Relaxed structures: Ga2AlPAs2

Biaxial strain was applied to Ga2AlPAs2 in the (001) plane. Positive strain is tensile. Indices refer to the conventional cell of the ordered crystal (C2). On the tetragonal axes of the simpler crystal in which P and As aren't told apart, (001) is of the type {110}. The atoms and the rest of the lattice relaxed, so that the only stress is the imposed one.

Ga2AlPAs2 (C2), +0.75% biaxial strain in the (001) plane, relaxed in PBEsol (VASP):
{"group": "C2", "cell": {"a": 5.637, "b": 16.895, "c": 5.553, "beta": 90.0}, "sites": [["Al", "4c", 0.2445, 0.5813, 0.2403], ["As", "2a", 0, 0.168, 0], ["As", "2a", 0, 0.8337, 0], ["As", "2b", 0, 0.6658, 0.5], ["As", "2b", 0, 0.9997, 0.5], ["Ga", "4c", 0.2405, 0.4164, 0.7496], ["Ga", "4c", 0.2447, 0.2523, 0.2594], ["P", "2a", 0, 0.4979, 0], ["P", "2b", 0, 0.3349, 0.5]]}

Ga2AlPAs2 (C2), +1.5% biaxial strain in the (001) plane, relaxed in PBEsol (VASP):
{"group": "C2", "cell": {"a": 5.679, "b": 17.02, "c": 5.513, "beta": 90.0}, "sites": [["Al", "4c", 0.2445, 0.5813, 0.2404], ["As", "2a", 0, 0.168, 0], ["As", "2a", 0, 0.8337, 0], ["As", "2b", 0, 0.6659, 0.5], ["As", "2b", 0, 0.9997, 0.5], ["Ga", "4c", 0.2405, 0.4164, 0.7496], ["Ga", "4c", 0.2447, 0.2523, 0.2594], ["P", "2a", 0, 0.498, 0], ["P", "2b", 0, 0.3349, 0.5]]}

Ga2AlPAs2 (C2), +2.25% biaxial strain in the (001) plane, relaxed in PBEsol (VASP):
{"group": "C2", "cell": {"a": 5.721, "b": 17.146, "c": 5.473, "beta": 90.0}, "sites": [["Al", "4c", 0.2445, 0.5813, 0.2404], ["As", "2a", 0, 0.1679, 0], ["As", "2a", 0, 0.8337, 0], ["As", "2b", 0, 0.666, 0.5], ["As", "2b", 0, 0.9996, 0.5], ["Ga", "4c", 0.2404, 0.4164, 0.7496], ["Ga", "4c", 0.2447, 0.2523, 0.2593], ["P", "2a", 0, 0.498, 0], ["P", "2b", 0, 0.3348, 0.5]]}

Ga2AlPAs2 (C2), +2.25% biaxial strain in the (001) plane, other dimensions held, relaxed in PBEsol (VASP):
{"group": "C2", "cell": {"a": 5.721, "b": 17.146, "c": 5.593, "beta": 90.0}, "sites": [["Al", "4c", 0.2445, 0.5813, 0.2407], ["As", "2a", 0, 0.1678, 0], ["As", "2a", 0, 0.8337, 0], ["As", "2b", 0, 0.6659, 0.5], ["As", "2b", 0, 0.9997, 0.5], ["Ga", "4c", 0.2404, 0.4164, 0.7496], ["Ga", "4c", 0.2447, 0.2522, 0.2591], ["P", "2a", 0, 0.4981, 0], ["P", "2b", 0, 0.3348, 0.5]]}
